Relaxed structures from a DFT study of Er on Sb's site in Sb2Se3 (Pnma)

They can include metastable forms and reference structures, such as a clean host or a free molecule. Learned potentials proposed many of the starting structures, and made any amorphous part.

A periodic cell (24 Sb and 36 Se atoms), relaxed in DD-RSH-CAM:
60
Lattice="0 0 -11.609 0 -11.9659 0 -12.0115 0 0" pbc="T T T"
Sb -4.274 -8.961 -11.171
Sb -4.274 -4.973 -11.171
Sb -4.274 -0.984 -11.171
Se -10.487 -9.012 -10.963
Se -10.486 -5.023 -10.963
Se -10.487 -1.034 -10.963
Se -6.631 -8.974 -10.12
Se -6.631 -4.986 -10.119
Se -6.631 -0.997 -10.119
Sb -11.652 -11.001 -9.613
Sb -11.652 -7.013 -9.613
Sb -11.652 -3.024 -9.613
Se -3.476 -10.961 -9.385
Se -3.475 -6.972 -9.385
Se -3.475 -2.984 -9.385
Se -9.518 -10.982 -8.031
Se -9.518 -6.994 -8.031
Se -9.518 -3.005 -8.031
Sb -5.611 -10.939 -7.797
Sb -5.611 -6.95 -7.797
Sb -5.611 -2.961 -7.797
Se -0.635 -8.972 -7.28
Se -0.635 -4.984 -7.28
Se -0.635 -0.995 -7.28
Se -4.47 -8.941 -6.435
Se -4.47 -4.952 -6.435
Se -4.47 -0.964 -6.435
Sb -10.282 -8.991 -6.244
Sb -10.282 -5.002 -6.244
Sb -10.282 -1.014 -6.244
Sb -1.729 -10.952 -5.365
Sb -1.729 -6.963 -5.365
Sb -1.729 -2.975 -5.365
Se -7.541 -11.002 -5.174
Se -7.541 -7.013 -5.174
Se -7.541 -3.025 -5.174
Se -11.376 -10.971 -4.329
Se -11.376 -6.982 -4.329
Se -11.376 -2.994 -4.329
Sb -6.4 -9.004 -3.812
Sb -6.4 -5.016 -3.812
Sb -6.4 -1.027 -3.812
Se -2.493 -8.961 -3.578
Se -2.493 -4.972 -3.578
Se -2.493 -0.984 -3.578
Se -8.536 -8.982 -2.224
Se -8.536 -4.994 -2.224
Se -8.536 -1.005 -2.224
Sb -0.36 -8.942 -1.996
Sb -0.36 -4.953 -1.997
Sb -0.36 -0.964 -1.996
Se -5.38 -10.969 -1.489
Se -5.38 -6.98 -1.49
Se -5.38 -2.992 -1.49
Se -1.525 -10.931 -0.646
Se -1.525 -6.943 -0.646
Se -1.525 -2.954 -0.646
Sb -7.738 -10.982 -0.438
Sb -7.738 -6.993 -0.438
Sb -7.738 -3.005 -0.438

A periodic cell (1 Er, 23 Sb and 36 Se atoms, charge +2), relaxed in DD-RSH-CAM:
60
Lattice="0 0 -11.609 0 -11.9659 0 -12.0115 0 0" pbc="T T T"
Sb -4.275 -8.933 -11.269
Sb -4.235 -1.014 -11.292
Sb -4.245 -4.98 -11.19
Se -10.683 -8.948 -10.876
Se -10.484 -4.956 -10.914
Se -10.444 -0.806 -10.521
Se -6.538 -0.992 -10.151
Se -6.585 -8.992 -10.13
Se -6.602 -4.984 -10.128
Sb -11.767 -6.932 -9.65
Er -0.328 -10.886 -9.523
Se -3.382 -10.959 -9.447
Se -3.446 -6.977 -9.422
Sb -11.749 -3.034 -9.406
Se -3.414 -2.993 -9.438
Se -9.594 -11.543 -8.679
Se -9.594 -6.933 -8.039
Se -9.519 -3.062 -8.005
Sb -5.568 -6.96 -7.842
Sb -5.532 -2.967 -7.832
Sb -5.514 -10.95 -7.74
Se -0.705 -9.005 -7.379
Se -0.703 -0.963 -7.384
Se -0.652 -4.944 -7.213
Se -4.438 -8.925 -6.405
Se -4.455 -4.968 -6.427
Sb -10.321 -1.026 -6.371
Se -4.416 -0.984 -6.4
Sb -10.408 -8.821 -6.232
Sb -10.249 -4.998 -6.231
Se -7.555 -11.019 -5.295
Sb -1.754 -3.066 -5.339
Sb -1.811 -10.891 -5.216
Se -7.578 -7.028 -5.224
Sb -1.824 -6.966 -5.207
Se -7.56 -3.038 -5.227
Se -11.299 -7.093 -4.433
Se -11.404 -10.948 -4.309
Se -11.366 -2.884 -4.347
Sb -6.449 -9.02 -3.862
Sb -6.435 -5.029 -3.86
Sb -6.461 -1.026 -3.872
Se -2.332 -4.998 -3.503
Se -2.495 -0.974 -3.499
Se -2.462 -8.932 -3.442
Se -8.559 -9.003 -2.23
Se -8.527 -4.993 -2.213
Se -8.563 -0.997 -2.225
Sb -0.242 -0.938 -2.226
Sb -0.214 -8.93 -1.742
Sb -0.118 -4.918 -1.73
Se -5.369 -10.977 -1.519
Se -5.379 -6.997 -1.526
Se -5.353 -2.996 -1.53
Se -1.468 -10.966 -0.613
Se -1.525 -6.871 -0.622
Se -1.331 -2.899 -0.632
Sb -7.717 -10.988 -0.445
Sb -7.729 -7.017 -0.442
Sb -7.695 -3.007 -0.441

A periodic cell (1 Er, 23 Sb and 36 Se atoms, charge +1, net moment 1 μB), relaxed in DD-RSH-CAM:
60
Lattice="0 0 -11.609 0 -11.9659 0 -12.0115 0 0" pbc="T T T"
Sb -4.262 -8.934 -11.215
Sb -4.266 -4.965 -11.163
Sb -4.26 -1.001 -11.214
Se -10.432 -4.991 -11.007
Se -10.591 -8.95 -10.908
Se -10.584 -1.02 -10.911
Se -6.592 -8.991 -10.107
Se -6.618 -4.984 -10.099
Se -6.597 -0.99 -10.115
Sb -11.701 -6.943 -9.705
Sb -11.686 -3.021 -9.704
Er -0.114 -10.963 -9.527
Se -3.389 -10.964 -9.41
Se -3.45 -6.974 -9.395
Se -3.445 -2.983 -9.395
Se -9.578 -10.967 -8.158
Se -9.566 -6.941 -8.058
Se -9.557 -3.017 -8.064
Sb -5.58 -6.961 -7.808
Sb -5.574 -2.958 -7.801
Sb -5.532 -10.94 -7.718
Se -0.682 -9.011 -7.405
Se -0.679 -0.939 -7.39
Se -0.711 -4.969 -7.181
Sb -10.303 -9.019 -6.408
Se -4.427 -8.927 -6.394
Se -4.456 -4.956 -6.429
Se -4.421 -0.982 -6.394
Sb -10.291 -0.936 -6.41
Sb -10.327 -4.985 -6.223
Sb -1.739 -6.931 -5.301
Sb -1.744 -3.007 -5.312
Se -7.495 -11.016 -5.214
Sb -1.722 -10.941 -5.246
Se -7.548 -7.031 -5.194
Se -7.543 -3.028 -5.195
Se -11.327 -10.964 -4.314
Se -11.358 -7.022 -4.312
Se -11.378 -2.942 -4.291
Sb -6.404 -9.005 -3.813
Sb -6.419 -5.024 -3.844
Sb -6.397 -1.042 -3.815
Se -2.46 -8.986 -3.484
Se -2.477 -4.977 -3.546
Se -2.469 -0.953 -3.491
Se -8.537 -8.996 -2.222
Se -8.523 -4.998 -2.218
Se -8.532 -1.002 -2.226
Sb -0.273 -4.966 -2.008
Sb -0.29 -1.001 -1.965
Sb -0.288 -8.952 -1.917
Se -5.385 -10.976 -1.486
Se -5.368 -6.987 -1.492
Se -5.37 -2.999 -1.49
Se -1.513 -6.933 -0.676
Se -1.514 -3.001 -0.686
Se -1.476 -10.966 -0.549
Sb -7.736 -11 -0.421
Sb -7.733 -7.02 -0.436
Sb -7.734 -2.999 -0.43

A periodic cell (1 Er, 23 Sb and 36 Se atoms), relaxed in DD-RSH-CAM:
60
Lattice="0 0 -11.609 0 -11.9659 0 -12.0115 0 0" pbc="T T T"
Sb -4.266 -8.936 -11.201
Sb -4.281 -4.963 -11.167
Sb -4.268 -0.994 -11.198
Se -10.459 -5.017 -11.051
Se -10.576 -8.946 -10.951
Se -10.585 -1.081 -10.968
Se -6.608 -8.984 -10.11
Se -6.631 -4.983 -10.097
Se -6.616 -0.989 -10.112
Sb -11.654 -6.969 -9.673
Sb -11.662 -3.05 -9.7
Er -0.004 -10.986 -9.538
Se -3.423 -10.96 -9.398
Se -3.464 -6.969 -9.389
Se -3.464 -2.978 -9.387
Se -9.519 -10.987 -8.138
Se -9.539 -6.942 -8.055
Se -9.547 -3.053 -8.069
Sb -5.595 -6.955 -7.803
Sb -5.595 -2.953 -7.8
Sb -5.564 -10.936 -7.726
Se -0.633 -9.031 -7.424
Se -0.64 -0.942 -7.411
Se -0.686 -4.986 -7.174
Sb -10.259 -9.068 -6.392
Se -4.44 -8.926 -6.405
Se -4.465 -4.95 -6.436
Sb -10.262 -0.965 -6.394
Se -4.44 -0.973 -6.404
Sb -10.299 -5.007 -6.209
Sb -1.726 -10.95 -5.261
Sb -1.733 -6.936 -5.305
Sb -1.737 -3.006 -5.315
Se -7.497 -11.003 -5.185
Se -7.546 -7.021 -5.176
Se -7.545 -3.016 -5.176
Se -11.328 -10.974 -4.358
Se -11.374 -7.031 -4.305
Se -11.383 -2.949 -4.308
Sb -6.391 -8.998 -3.801
Sb -6.414 -5.017 -3.826
Sb -6.388 -1.037 -3.8
Se -2.49 -4.968 -3.567
Se -2.474 -9.002 -3.502
Se -2.473 -0.941 -3.504
Se -8.528 -8.989 -2.219
Se -8.528 -4.993 -2.219
Se -8.529 -0.999 -2.22
Sb -0.282 -4.956 -2.009
Sb -0.296 -8.933 -1.924
Sb -0.291 -0.992 -1.94
Se -5.393 -10.968 -1.473
Se -5.381 -6.977 -1.478
Se -5.383 -2.993 -1.477
Se -1.529 -6.926 -0.691
Se -1.539 -2.994 -0.697
Se -1.47 -10.962 -0.528
Sb -7.747 -10.989 -0.41
Sb -7.751 -7.011 -0.423
Sb -7.755 -2.993 -0.42

A periodic cell (1 Er, 23 Sb and 36 Se atoms, charge -1, net moment 1 μB), relaxed in DD-RSH-CAM:
60
Lattice="0 0 -11.609 0 -11.9659 0 -12.0115 0 0" pbc="T T T"
Sb -4.275 -8.925 -11.213
Sb -4.234 -4.941 -11.166
Sb -4.29 -0.972 -11.224
Se -10.475 -5 -11.074
Se -10.585 -1.075 -10.969
Se -10.588 -8.947 -10.949
Se -6.623 -8.98 -10.116
Se -6.641 -4.971 -10.093
Se -6.632 -0.973 -10.116
Sb -11.699 -6.948 -9.661
Sb -11.705 -3.066 -9.693
Er -0.001 -10.986 -9.518
Se -3.438 -10.946 -9.406
Se -3.482 -6.954 -9.39
Se -3.468 -2.964 -9.394
Se -9.505 -10.99 -8.148
Se -9.55 -6.928 -8.075
Se -9.571 -3.073 -8.085
Sb -5.625 -6.939 -7.811
Sb -5.611 -2.939 -7.812
Sb -5.575 -10.92 -7.727
Se -0.629 -9.016 -7.462
Se -0.649 -0.949 -7.425
Se -0.707 -4.982 -7.153
Sb -10.265 -9.076 -6.405
Se -4.452 -8.909 -6.415
Se -4.484 -4.938 -6.442
Sb -10.28 -0.956 -6.392
Se -4.445 -0.961 -6.415
Sb -10.312 -5.013 -6.214
Sb -1.728 -3.003 -5.263
Se -7.495 -10.99 -5.181
Sb -1.735 -10.942 -5.211
Se -7.545 -7.012 -5.171
Sb -1.731 -6.935 -5.244
Se -7.55 -3.007 -5.179
Se -11.306 -10.971 -4.383
Se -11.358 -7.044 -4.302
Se -11.367 -2.936 -4.294
Sb -6.386 -8.991 -3.788
Sb -6.404 -5.008 -3.837
Sb -6.391 -1.029 -3.797
Se -2.453 -9.011 -3.454
Se -2.498 -4.967 -3.536
Se -2.442 -0.904 -3.46
Se -8.535 -8.977 -2.217
Se -8.521 -4.986 -2.214
Se -8.539 -0.994 -2.222
Sb -0.279 -4.954 -1.918
Sb -0.206 -0.923 -1.884
Sb -0.243 -8.994 -1.826
Se -5.405 -10.956 -1.48
Se -5.379 -6.963 -1.485
Se -5.385 -2.979 -1.477
Se -1.549 -2.995 -0.677
Se -1.543 -6.908 -0.636
Se -1.49 -10.969 -0.47
Sb -7.795 -10.983 -0.421
Sb -7.746 -6.988 -0.407
Sb -7.755 -3.007 -0.399

A periodic cell (1 Er, 23 Sb and 36 Se atoms, charge -2), relaxed in DD-RSH-CAM:
60
Lattice="0 0 -11.609 0 -11.9659 0 -12.0115 0 0" pbc="T T T"
Sb -4.296 -8.931 -11.177
Sb -4.117 -4.95 -11.206
Sb -4.313 -0.981 -11.186
Se -10.476 -4.995 -11.089
Se -10.526 -1.038 -10.958
Se -10.532 -8.995 -10.909
Se -6.651 -8.962 -10.107
Se -6.592 -4.969 -10.138
Se -6.663 -0.984 -10.115
Sb -11.759 -6.916 -9.693
Sb -11.74 -3.054 -9.718
Er -11.973 -11.005 -9.441
Se -3.518 -6.953 -9.363
Se -3.497 -2.963 -9.368
Se -3.532 -10.95 -9.342
Se -9.458 -10.99 -8.164
Se -9.549 -6.912 -8.161
Se -9.552 -3.062 -8.173
Sb -5.693 -6.913 -7.848
Sb -5.67 -2.959 -7.837
Sb -5.694 -10.918 -7.733
Se -0.639 -8.987 -7.54
Se -0.651 -1 -7.506
Se -0.728 -4.965 -7.215
Sb -10.283 -9.022 -6.454
Se -4.533 -4.936 -6.455
Se -4.544 -8.904 -6.435
Sb -10.288 -0.994 -6.444
Se -4.529 -0.959 -6.428
Sb -10.359 -5.015 -6.243
Se -7.533 -10.994 -5.161
Sb -1.826 -10.931 -5.215
Se -7.583 -7.012 -5.164
Sb -1.735 -6.981 -5.205
Se -7.583 -3.011 -5.168
Sb -1.72 -2.963 -5.18
Se -11.312 -10.962 -4.611
Se -11.312 -7.042 -4.424
Se -11.317 -2.941 -4.364
Sb -6.406 -5.011 -3.854
Sb -6.353 -1.033 -3.857
Sb -6.355 -8.986 -3.844
Se -2.379 -9.047 -3.464
Se -2.502 -4.988 -3.532
Se -2.376 -0.849 -3.438
Se -8.517 -8.963 -2.243
Se -8.513 -4.98 -2.224
Se -8.516 -0.993 -2.248
Sb -0.359 -4.965 -1.73
Sb -11.947 -0.582 -1.7
Sb -11.925 -9.444 -1.581
Se -5.416 -10.951 -1.477
Se -5.356 -6.965 -1.493
Se -5.362 -2.971 -1.488
Se -1.582 -2.999 -0.599
Sb -7.819 -10.971 -0.495
Se -1.585 -6.875 -0.516
Sb -7.715 -6.944 -0.409
Sb -7.72 -3.015 -0.403
Se -1.61 -11.01 -0.262

A periodic cell (1 Er, 23 Sb and 36 Se atoms, charge -2), relaxed in HSE06:
60
Lattice="0 0 -11.609 0 -11.9659 0 -12.0115 0 0" pbc="T T T"
Sb -4.279 -8.897 -11.225
Sb -4.066 -4.958 -11.244
Sb -4.289 -1.012 -11.226
Se -10.492 -4.987 -11.032
Se -10.453 -1.004 -10.861
Se -10.457 -9.026 -10.815
Se -6.579 -4.971 -10.208
Se -6.617 -8.966 -10.141
Se -6.625 -0.98 -10.145
Sb -11.743 -6.91 -9.601
Sb -11.734 -3.061 -9.619
Se -3.495 -10.952 -9.387
Er 0.001 -10.993 -9.408
Se -3.529 -6.945 -9.383
Se -3.513 -2.975 -9.389
Se -9.531 -2.994 -8.152
Se -9.502 -10.993 -8.127
Se -9.541 -6.962 -8.136
Sb -5.703 -6.919 -7.866
Sb -5.682 -2.956 -7.857
Sb -5.663 -10.922 -7.819
Se -0.67 -8.98 -7.536
Se -0.676 -0.993 -7.501
Se -0.689 -4.975 -7.383
Se -4.571 -8.898 -6.475
Se -4.557 -4.941 -6.481
Se -4.552 -0.973 -6.472
Sb -10.337 -9.044 -6.421
Sb -10.325 -0.995 -6.434
Sb -10.424 -5.026 -6.217
Se -7.526 -10.994 -5.203
Sb -1.904 -10.936 -5.183
Se -7.607 -7.006 -5.174
Sb -1.828 -6.999 -5.173
Se -7.597 -3.011 -5.17
Sb -1.81 -2.924 -5.146
Se -11.407 -10.947 -4.571
Se -11.379 -7.006 -4.47
Se -11.383 -2.98 -4.413
Sb -6.375 -8.994 -3.882
Sb -6.432 -5.01 -3.87
Sb -6.358 -1.022 -3.884
Se -2.454 -8.995 -3.486
Se -2.54 -4.976 -3.512
Se -2.462 -0.908 -3.476
Se -8.516 -8.967 -2.251
Se -8.508 -0.986 -2.26
Se -8.505 -4.98 -2.203
Sb -0.389 -4.965 -1.677
Se -5.396 -10.95 -1.512
Sb -11.656 -9.524 -1.491
Se -5.351 -6.972 -1.496
Se -5.356 -2.968 -1.501
Sb -11.684 -0.533 -1.545
Se -1.58 -2.991 -0.571
Sb -7.792 -10.967 -0.535
Se -1.596 -6.89 -0.514
Sb -7.688 -6.921 -0.379
Sb -7.693 -3.027 -0.39
Se -1.514 -11.006 -0.299

A periodic cell (1 Er, 23 Sb and 36 Se atoms, charge -2), relaxed in DD-RSH-CAM:
60
Lattice="0 0 -11.609 0 -11.9659 0 -12.0115 0 0" pbc="T T T"
Sb -4.281 -8.907 -11.214
Sb -4.082 -4.956 -11.226
Sb -4.293 -1.006 -11.218
Se -10.481 -4.99 -11.067
Se -10.475 -9.013 -10.85
Se -10.478 -1.012 -10.903
Se -6.587 -4.97 -10.177
Se -6.625 -8.964 -10.118
Se -6.636 -0.982 -10.124
Sb -11.742 -3.059 -9.668
Sb -11.759 -6.907 -9.65
Se -3.505 -10.953 -9.367
Er -0.011 -10.995 -9.428
Se -3.526 -6.95 -9.368
Se -3.505 -2.969 -9.373
Se -9.552 -6.936 -8.153
Se -9.545 -3.019 -8.171
Se -9.504 -10.993 -8.147
Sb -5.675 -10.922 -7.776
Sb -5.707 -6.916 -7.847
Sb -5.682 -2.959 -7.836
Se -0.654 -8.976 -7.545
Se -0.66 -1.002 -7.511
Se -0.711 -4.967 -7.331
Se -4.551 -8.896 -6.459
Se -4.539 -4.94 -6.462
Se -4.531 -0.972 -6.454
Sb -10.313 -9.031 -6.425
Sb -10.303 -0.997 -6.43
Sb -10.407 -5.021 -6.222
Se -7.542 -10.995 -5.189
Sb -1.894 -10.938 -5.182
Se -7.606 -7.008 -5.174
Sb -1.796 -6.988 -5.189
Se -7.6 -3.01 -5.171
Sb -1.775 -2.951 -5.161
Se -11.377 -10.95 -4.592
Se -11.353 -7.022 -4.449
Se -11.357 -2.963 -4.384
Sb -6.364 -8.992 -3.879
Sb -6.42 -5.009 -3.872
Sb -6.349 -1.025 -3.88
Se -2.428 -9.002 -3.476
Se -2.538 -4.983 -3.51
Se -2.43 -0.893 -3.454
Se -8.518 -8.967 -2.254
Se -8.51 -0.987 -2.261
Se -8.506 -4.98 -2.212
Sb -0.371 -4.965 -1.699
Sb -11.759 -0.558 -1.586
Se -5.402 -10.951 -1.507
Sb -11.722 -9.501 -1.512
Se -5.352 -6.972 -1.499
Se -5.355 -2.967 -1.503
Se -1.581 -2.993 -0.581
Sb -7.801 -10.967 -0.515
Se -1.592 -6.885 -0.515
Sb -7.699 -6.929 -0.382
Sb -7.702 -3.022 -0.387
Se -1.558 -11.008 -0.298
